Relaxed structures: Ca2MgSbBi

In Ca2MgSbBi, every Ca atom was replaced by Cd or Pb. Each began in the structure of Ca2MgSbBi, and the atoms and the lattice relaxed within its symmetry.

Ca2MgSbBi (Cmc21), relaxed in PBEsol (VASP):
{"group": "Cmc2_1", "cell": {"a": 4.69, "b": 17.487, "c": 7.186}, "sites": [["Bi", "4a", 0, 0.1796, 0.2855], ["Ca", "4a", 0, 0.0196, 0.5015], ["Ca", "4a", 0, 0.1945, 0.8001], ["Mg", "4a", 0, 0.4004, 0.6739], ["Sb", "4a", 0, 0.4348, 0.2796]]}

Ca2MgSbBi (Cmc21), relaxed in GAM (VASP):
{"group": "Cmc2_1", "cell": {"a": 4.947, "b": 17.77, "c": 7.032}, "sites": [["Bi", "4a", 0, 0.18, 0.2091], ["Ca", "4a", 0, 0.0074, 0.0007], ["Ca", "4a", 0, 0.1937, 0.698], ["Mg", "4a", 0, 0.4046, 0.8066], ["Sb", "4a", 0, 0.4267, 0.2451]]}

Pb2MgSbBi (Cmc21), relaxed in GAM (VASP) (doubtful: it relaxed to a cell whose proportions differ from the given one's by over 8%):
{"group": "Cmc2_1", "cell": {"a": 5.064, "b": 18.68, "c": 6.948}, "sites": [["Bi", "4a", 0, 0.1685, 0.1915], ["Mg", "4a", 0, 0.4194, 0.7965], ["Pb", "4a", 0, 0.0056, 0.5291], ["Pb", "4a", 0, 0.1926, 0.6588], ["Sb", "4a", 0, 0.413, 0.2836]]}

Pb2MgSbBi (Cmc21), relaxed in r2SCAN (VASP):
{"group": "Cmc2_1", "cell": {"a": 4.771, "b": 17.723, "c": 7.654}, "sites": [["Bi", "4a", 0, 0.1827, 0.237], ["Mg", "4a", 0, 0.4061, 0.8398], ["Pb", "4a", 0, 0.0321, 0.0141], ["Pb", "4a", 0, 0.1879, 0.6548], ["Sb", "4a", 0, 0.4358, 0.2137]]}

Pb2MgSbBi (Cmc21), held on the lattice of Ca2MgSbBi, relaxed in PBEsol (VASP):
{"group": "Cmc2_1", "cell": {"a": 4.693, "b": 17.481, "c": 7.181}, "sites": [["Bi", "4a", 0, 0.183, 0.2125], ["Mg", "4a", 0, 0.4056, 0.8341], ["Pb", "4a", 0, 0.0221, 0.0179], ["Pb", "4a", 0, 0.1913, 0.6578], ["Sb", "4a", 0, 0.4279, 0.2371]]}
